Computed properties of Au3PdSn4 (P-3m1)

Au3PdSn4 was derived from Au3CuSn4 (P-3m1; itself made from AuSn by substitution) by replacing Cu by Pd.

How was it computed?
PBEsol: plane-wave DFT (Quantum ESPRESSO), gave the structure
MACE-MPA-0: machine-learned potential, relaxed for itself

Computing times, on virtual CPUs of a shared server
Method | k-points | One run
PBEsol (Quantum ESPRESSO) | 11×11×4 | 4.4 min on 8 CPUs
rSCAN (VASP) | 11×11×4 | not given
MACE-MPA-0 | n/a | under 1 s on 1 CPU
One run is the wall time to compute the 8-atom cell from scratch, at fixed geometry with those k-points, plus any analysis of its bands, orbitals and charges, which differs between methods.

The density of states is a broadened average over interpolated bands, and can be 20% or more from the value at the Fermi level itself.

Where are the atoms?
Trigonal, P-3m1 (No. 164), with a = 4.235 Å, c = 11.152 Å
Pd 1b (0, 0, 1/2)
Sn 2d (2/3, 1/3, 0.1271), 2d (1/3, 2/3, 0.3857)
Au 1a (0, 0, 0), 2c (0, 0, 0.2540)

What is known of its stability?
At 0 K, local-orbital revPBE in the program SIESTA finds no imaginary vibration at the zone centre.

What does the calculation predict?
Property | PBEsol | MACE-MPA-0
Formation energy (eV/atom) | −0.300 | −0.268
Volume per atom (Å³) | 21.65 | 22.97
Bulk modulus (GPa) | n/a | 78
Density of states at E_F (states/eV per atom) | 0.32 | n/a
Highest phonon at Γ (cm⁻¹) | n/a | 170

It has no band gap in PBEsol.